Relaxed structures: LaN2

The amount of C in LaN2 was varied, by putting it in place of one N atom in cells of 60, 36 and 24 atoms. In each cell the atoms and the lattice relaxed.

LaN2 (I4/mmm), relaxed in PBEsol (our DFT code):
{"group": "I4/mmm", "cell": {"a": 3.69, "c": 6.174}, "sites": [["La", "2a", 0, 0, 0], ["N", "4e", 0, 0, 0.3946]]}

LaN2 (I4/mmm), relaxed in LAK (VASP):
{"group": "I4/mmm", "cell": {"a": 3.776, "c": 6.302}, "sites": [["La", "2a", 0, 0, 0], ["N", "4e", 0, 0, 0.3951]]}

LaN2 (I4/mmm), relaxed in HSE03 (our DFT code):
{"group": "I4/mmm", "cell": {"a": 3.722, "c": 6.186}, "sites": [["La", "2a", 0, 0, 0], ["N", "4e", 0, 0, 0.3951]]}

LaN2 (I4/mmm), relaxed in HSE06 (our DFT code):
{"group": "I4/mmm", "cell": {"a": 3.72, "c": 6.182}, "sites": [["La", "2a", 0, 0, 0], ["N", "4e", 0, 0, 0.3949]]}

LaN2 (I4/mmm), relaxed in vdW-DF-cx (SIESTA):
{"group": "I4/mmm", "cell": {"a": 3.707, "c": 6.252}, "sites": [["La", "2a", 0, 0, 0], ["N", "4e", 0, 0, 0.3922]]}

C substituting for N in LaN2 (I4/mmm), 2.5% C, relaxed in r2SCAN (our DFT code):
{"group": "I4", "cell": {"a": 11.836, "c": 12.505}, "sites": [["C", "2a", 0, 0, 0.194], ["La", "2a", 0, 0, 0.4999], ["La", "2a", 0, 0, 0.9873], ["La", "4b", 0, 0.5, 0.2567], ["La", "8c", 0.0947, 0.1991, 0.7476], ["La", "8c", 0.099, 0.7012, 0.0013], ["La", "8c", 0.1018, 0.7036, 0.5017], ["La", "8c", 0.1088, 0.2117, 0.2493], ["N", "2a", 0, 0, 0.2908], ["N", "2a", 0, 0, 0.6898], ["N", "2a", 0, 0, 0.7952], ["N", "4b", 0, 0.5, 0.06], ["N", "4b", 0, 0.5, 0.4566], ["N", "8c", 0.0936, 0.2072, 0.5489], ["N", "8c", 0.0955, 0.6901, 0.8041], ["N", "8c", 0.0959, 0.7031, 0.2005], ["N", "8c", 0.0999, 0.7127, 0.6996], ["N", "8c", 0.1005, 0.2069, 0.0512], ["N", "8c", 0.1005, 0.1927, 0.9466], ["N", "8c", 0.1013, 0.6973, 0.3041], ["N", "8c", 0.1037, 0.1941, 0.4442]]}

C substituting for N in LaN2 (I4/mmm), 2.5% C, relaxed in PBEsol (our DFT code):
{"group": "I4", "cell": {"a": 11.691, "c": 12.372}, "sites": [["C", "2a", 0, 0, 0.1963], ["La", "2a", 0, 0, 0.5022], ["La", "2a", 0, 0, 0.991], ["La", "4b", 0, 0.5, 0.2528], ["La", "8c", 0.0977, 0.1986, 0.749], ["La", "8c", 0.0996, 0.6999, 0.0008], ["La", "8c", 0.1003, 0.7016, 0.5007], ["La", "8c", 0.1063, 0.2093, 0.2499], ["N", "2a", 0, 0, 0.2955], ["N", "2a", 0, 0, 0.6929], ["N", "2a", 0, 0, 0.7985], ["N", "4b", 0, 0.5, 0.0556], ["N", "4b", 0, 0.5, 0.4507], ["N", "8c", 0.096, 0.2018, 0.5512], ["N", "8c", 0.096, 0.6962, 0.8039], ["N", "8c", 0.0981, 0.7061, 0.6981], ["N", "8c", 0.0981, 0.7008, 0.1986], ["N", "8c", 0.0985, 0.1966, 0.9475], ["N", "8c", 0.101, 0.6998, 0.3034], ["N", "8c", 0.1021, 0.2033, 0.0526], ["N", "8c", 0.1037, 0.1983, 0.4457]]}

C substituting for N in LaN2 (I4/mmm), 2.5% C, relaxed in HSE03 (our DFT code) (doubtful: the cells may differ in a second way, such as a distortion that only some of them made, so their differences needn't come from the stated change):
{"group": "I4", "cell": {"a": 11.839, "c": 12.437}, "sites": [["C", "2a", 0, 0, 0.1948], ["La", "2a", 0, 0, 0.5006], ["La", "2a", 0, 0, 0.9844], ["La", "4b", 0, 0.5, 0.2585], ["La", "8c", 0.086, 0.1953, 0.7474], ["La", "8c", 0.0975, 0.7071, 0.9993], ["La", "8c", 0.1056, 0.7034, 0.5032], ["La", "8c", 0.1157, 0.2137, 0.2484], ["N", "2a", 0, 0, 0.2907], ["N", "2a", 0, 0, 0.6878], ["N", "2a", 0, 0, 0.7963], ["N", "4b", 0, 0.5, 0.0622], ["N", "4b", 0, 0.5, 0.4609], ["N", "8c", 0.0891, 0.2092, 0.5458], ["N", "8c", 0.0913, 0.6857, 0.8026], ["N", "8c", 0.0934, 0.7004, 0.2039], ["N", "8c", 0.0982, 0.1918, 0.9455], ["N", "8c", 0.1008, 0.6985, 0.3054], ["N", "8c", 0.1023, 0.2081, 0.0517], ["N", "8c", 0.1053, 0.7172, 0.6996], ["N", "8c", 0.1063, 0.1968, 0.4429]]}

C substituting for N in LaN2 (I4/mmm), 2.5% C, relaxed in HSE06 (our DFT code) (doubtful: the cells may differ in a second way, such as a distortion that only some of them made, so their differences needn't come from the stated change):
{"group": "I4", "cell": {"a": 11.838, "c": 12.45}, "sites": [["C", "2a", 0, 0, 0.1953], ["La", "2a", 0, 0, 0.5012], ["La", "2a", 0, 0, 0.9838], ["La", "4b", 0, 0.5, 0.2586], ["La", "8c", 0.0835, 0.1942, 0.7478], ["La", "8c", 0.0973, 0.7111, 0.9982], ["La", "8c", 0.1076, 0.7011, 0.5039], ["La", "8c", 0.1177, 0.2144, 0.248], ["N", "2a", 0, 0, 0.2909], ["N", "2a", 0, 0, 0.6869], ["N", "2a", 0, 0, 0.7966], ["N", "4b", 0, 0.5, 0.0626], ["N", "4b", 0, 0.5, 0.4619], ["N", "8c", 0.0883, 0.2095, 0.5449], ["N", "8c", 0.0901, 0.6855, 0.8021], ["N", "8c", 0.0926, 0.7001, 0.2051], ["N", "8c", 0.098, 0.1913, 0.9448], ["N", "8c", 0.101, 0.6985, 0.3061], ["N", "8c", 0.1015, 0.2087, 0.0524], ["N", "8c", 0.1061, 0.7174, 0.6988], ["N", "8c", 0.1068, 0.1982, 0.4428]]}

C substituting for N in LaN2 (I4/mmm), 4.17% C, relaxed in r2SCAN (our DFT code):
36
Lattice="3.7505 -3.7266 6.269 3.7505 -3.7266 -6.269 7.5244 3.75 0" pbc="T T T"
N 7.62 -3.759 -3.788
N 7.406 0.056 -3.788
C 3.751 -3.727 -3.746
La 9.299 -1.984 -3.12
La 5.726 -1.719 -3.12
N 3.751 -3.727 -2.536
N 7.387 -3.721 -2.477
N 7.638 0.018 -2.477
N 9.378 -1.975 -0.653
N 5.647 -1.729 -0.653
N 9.4 -5.694 -0.642
N 5.662 -5.494 -0.639
N 9.363 1.79 -0.639
N 5.626 1.991 -0.642
La 7.46 -3.711 -0.007
La 11.217 -3.689 0.005
La 3.809 -0.014 0.005
La 7.565 0.007 -0.007
La 3.751 -3.727 0.084
N 9.374 -5.503 0.647
N 5.644 -1.974 0.648
N 9.382 -1.729 0.648
N 5.651 1.8 0.647
N 13.084 -1.975 0.658
N 1.941 -1.728 0.658
N 3.751 -3.727 2.444
N 7.451 -3.756 2.484
N 7.574 0.053 2.484
La 2.047 -1.912 3.138
La 5.625 -1.931 3.123
La 9.4 -1.772 3.123
La 12.978 -1.792 3.138
N 3.751 -3.727 3.8
N 7.576 -3.716 3.777
N 7.449 0.013 3.777
La 3.751 -3.727 6.184

C substituting for N in LaN2 (I4/mmm), 4.17% C, relaxed in PBEsol (our DFT code):
36
Lattice="3.7049 -3.6958 6.1934 3.7049 -3.6958 -6.1934 7.4151 3.7011 0" pbc="T T T"
C 3.705 -3.696 -3.73
N 7.403 -3.72 -3.744
N 7.421 0.03 -3.744
La 9.205 -1.965 -3.088
La 5.62 -1.725 -3.088
N 3.705 -3.696 -2.502
N 7.365 -3.702 -2.437
N 7.46 0.012 -2.437
N 5.578 -5.48 -0.65
N 9.272 -1.935 -0.651
N 5.553 -1.756 -0.651
N 9.247 1.79 -0.65
N 9.265 -5.625 -0.634
N 5.56 1.935 -0.634
La 7.404 -3.693 0.008
La 11.12 -3.687 0.004
La 3.704 -0.003 0.004
La 7.42 0.002 0.008
La 3.705 -3.696 0.053
N 5.557 -1.933 0.644
N 9.268 -1.758 0.644
N 9.26 -5.458 0.657
N 12.953 -1.909 0.651
N 1.872 -1.781 0.651
N 5.565 1.768 0.657
N 3.705 -3.696 2.414
N 7.404 -3.693 2.451
N 7.421 0.003 2.451
La 1.947 -1.904 3.093
La 5.565 -1.892 3.095
La 9.259 -1.798 3.095
La 12.878 -1.787 3.093
N 3.705 -3.696 3.734
N 7.425 -3.695 3.755
N 7.4 0.004 3.755
La 3.705 -3.696 6.109

C substituting for N in LaN2 (I4/mmm), 4.17% C, relaxed in HSE06 (our DFT code) (doubtful: the cells may differ in a second way, such as a distortion that only some of them made, so their differences needn't come from the stated change):
36
Lattice="3.7672 -3.701 6.2555 3.7672 -3.701 -6.2555 7.5683 3.7347 0" pbc="T T T"
N 7.751 -3.768 -3.788
N 7.352 0.1 -3.788
C 3.767 -3.701 -3.715
La 9.287 -1.967 -3.086
La 5.815 -1.7 -3.086
N 3.767 -3.701 -2.524
N 7.377 -3.665 -2.483
N 7.726 -0.003 -2.483
N 9.385 -1.982 -0.669
N 5.717 -1.685 -0.669
N 9.467 -5.628 -0.639
N 5.704 -5.428 -0.609
N 9.398 1.76 -0.609
N 5.635 1.961 -0.639
La 7.412 -3.607 -0.034
La 11.177 -3.561 0.017
La 3.926 -0.106 0.017
La 7.691 -0.06 -0.034
La 3.767 -3.701 0.121
N 9.411 -5.483 0.608
N 5.692 1.816 0.608
N 5.66 -1.972 0.656
N 13.134 -1.995 0.673
N 1.969 -1.672 0.673
N 9.443 -1.696 0.656
N 3.767 -3.701 2.442
N 7.5 -3.742 2.488
N 7.602 0.075 2.488
La 5.576 -1.959 3.065
La 9.526 -1.708 3.065
La 2.156 -1.861 3.154
La 12.947 -1.807 3.154
N 7.595 -3.709 3.74
N 7.508 0.042 3.74
N 3.767 -3.701 3.824
La 3.767 -3.701 6.174

C substituting for N in LaN2 (I4/mmm), 6.25% C, relaxed in r2SCAN (our DFT code):
{"group": "I4mm", "cell": {"a": 7.487, "c": 12.551}, "sites": [["C", "2a", 0, 0, 0.8], ["La", "2a", 0, 0, 0.0073], ["La", "2a", 0, 0, 0.4942], ["La", "4b", 0, 0.5, 0.4992], ["La", "8c", 0.2362, 0.2362, 0.2499], ["N", "2a", 0, 0, 0.1964], ["N", "2a", 0, 0, 0.3054], ["N", "2a", 0, 0, 0.7033], ["N", "4b", 0, 0.5, 0.1973], ["N", "4b", 0, 0.5, 0.3014], ["N", "8c", 0.2478, 0.2478, 0.4472], ["N", "8c", 0.2484, 0.2484, 0.0524]]}

C substituting for N in LaN2 (I4/mmm), 6.25% C, relaxed in PBEsol (our DFT code):
{"group": "I4mm", "cell": {"a": 7.408, "c": 12.408}, "sites": [["C", "2a", 0, 0, 0.8008], ["La", "2a", 0, 0, 0.0065], ["La", "2a", 0, 0, 0.4956], ["La", "4b", 0, 0.5, 0.4991], ["La", "8c", 0.2395, 0.2395, 0.2499], ["N", "2a", 0, 0, 0.1975], ["N", "2a", 0, 0, 0.3051], ["N", "2a", 0, 0, 0.7016], ["N", "4b", 0, 0.5, 0.1968], ["N", "4b", 0, 0.5, 0.3015], ["N", "8c", 0.2478, 0.2478, 0.4471], ["N", "8c", 0.2482, 0.2482, 0.0525]]}

C substituting for N in LaN2 (I4/mmm), 6.25% C, relaxed in LAK (VASP):
{"group": "I4mm", "cell": {"a": 7.577, "c": 12.695}, "sites": [["C", "2a", 0, 0, 0.8], ["La", "2a", 0, 0, 0.0078], ["La", "2a", 0, 0, 0.4937], ["La", "4b", 0, 0.5, 0.4992], ["La", "8c", 0.2351, 0.2351, 0.2497], ["N", "2a", 0, 0, 0.196], ["N", "2a", 0, 0, 0.3057], ["N", "2a", 0, 0, 0.704], ["N", "4b", 0, 0.5, 0.1974], ["N", "4b", 0, 0.5, 0.3012], ["N", "8c", 0.2475, 0.2475, 0.4472], ["N", "8c", 0.2483, 0.2483, 0.0524]]}

C substituting for N in LaN2 (I4/mmm), 6.25% C, relaxed in HSE03 (our DFT code):
{"group": "I4mm", "cell": {"a": 7.469, "c": 12.481}, "sites": [["C", "2a", 0, 0, 0.7999], ["La", "2a", 0, 0, 0.0083], ["La", "2a", 0, 0, 0.4932], ["La", "4b", 0, 0.5, 0.4991], ["La", "8c", 0.233, 0.233, 0.2499], ["N", "2a", 0, 0, 0.1956], ["N", "2a", 0, 0, 0.3062], ["N", "2a", 0, 0, 0.7041], ["N", "4b", 0, 0.5, 0.1975], ["N", "4b", 0, 0.5, 0.301], ["N", "8c", 0.2484, 0.2484, 0.4471], ["N", "8c", 0.2488, 0.2488, 0.0525]]}

C substituting for N in LaN2 (I4/mmm), 6.25% C, relaxed in HSE06 (our DFT code):
{"group": "I4mm", "cell": {"a": 7.463, "c": 12.481}, "sites": [["C", "2a", 0, 0, 0.7998], ["La", "2a", 0, 0, 0.0082], ["La", "2a", 0, 0, 0.4934], ["La", "4b", 0, 0.5, 0.4991], ["La", "8c", 0.2319, 0.2319, 0.2499], ["N", "2a", 0, 0, 0.1951], ["N", "2a", 0, 0, 0.3065], ["N", "2a", 0, 0, 0.7043], ["N", "4b", 0, 0.5, 0.1974], ["N", "4b", 0, 0.5, 0.301], ["N", "8c", 0.2497, 0.2497, 0.4469], ["N", "8c", 0.2499, 0.2499, 0.5526]]}

C substituting for N in LaN2 (I4/mmm), 6.25% C, relaxed in vdW-DF-cx (SIESTA):
{"group": "I4mm", "cell": {"a": 7.436, "c": 12.558}, "sites": [["C", "2a", 0, 0, 0.8014], ["La", "2a", 0, 0, 0.0061], ["La", "2a", 0, 0, 0.4958], ["La", "4b", 0, 0.5, 0.4992], ["La", "8c", 0.2399, 0.2399, 0.2499], ["N", "2a", 0, 0, 0.1959], ["N", "2a", 0, 0, 0.3062], ["N", "2a", 0, 0, 0.7011], ["N", "4b", 0, 0.5, 0.1957], ["N", "4b", 0, 0.5, 0.3029], ["N", "8c", 0.2494, 0.2494, 0.4457], ["N", "8c", 0.2499, 0.2499, 0.0538]]}
